Crystal record: NaAgB2Se4 (I422)

The starting structure is that of NaAlSe2 (I4/mcm), with Al replaced by B and half of the Na replaced by Ag in one ordered arrangement.

We optimised the atoms and lattice with plane-wave PBEsol in VASP, keeping the symmetry. We then ran the hybrid HSE06@PBE (GPAW) on the result. For comparison we relaxed it with the machine-learned potential PET-OMAD-S.

Computing times, on virtual CPUs of a shared server
Method | k-points | One run
PBEsol (VASP) | 6×6×6 | not given
HSE06@PBE (GPAW) | 3×3×3 | 79 s on 2 CPUs
PET-OMAD-S | n/a | under 1 s on 1 CPU
One run is the wall time to compute the 8-atom cell from scratch, at fixed geometry with those k-points, plus any analysis of its bands, orbitals and charges, which differs between methods.

A machine-learned potential finds that this structure, once disturbed, distorts and gains at least 56 meV per atom.

The crystal is tetragonal (I422). Its primitive cell in extended XYZ format, in Å:
8
Lattice="-3.6034 3.6034 2.7918 3.6034 -3.6034 2.7918 3.6034 3.6034 -2.7918" pbc="T T T"
B 3.603 0 0
B 0 3.603 0
Na 0 0 2.792
Se -1.088 4.692 1.396
Se 4.692 1.088 1.396
Se 2.515 -1.088 1.396
Se 1.088 2.515 1.396
Ag 0 0 0

B has 4 Se at 2.08 Å.

Method | Band gap (eV) | Formation energy (eV/atom) | Volume per atom (Å³) | Harmonic-mean electron mass (m_e)
PBEsol | 0.62 | −0.218 | 18.12 | 0.141
HSE06@PBE | 1.58 | n/a | n/a | n/a
PET-OMAD-S | n/a | −0.224 | 18.14 | n/a

In PBEsol the gap is indirect; the valence edge is mainly Se p; the conduction edge is mainly Ag s.

At 0 K, PET-OMAD-S finds it unstable, with imaginary vibration at the zone centre (down to 43i cm⁻¹).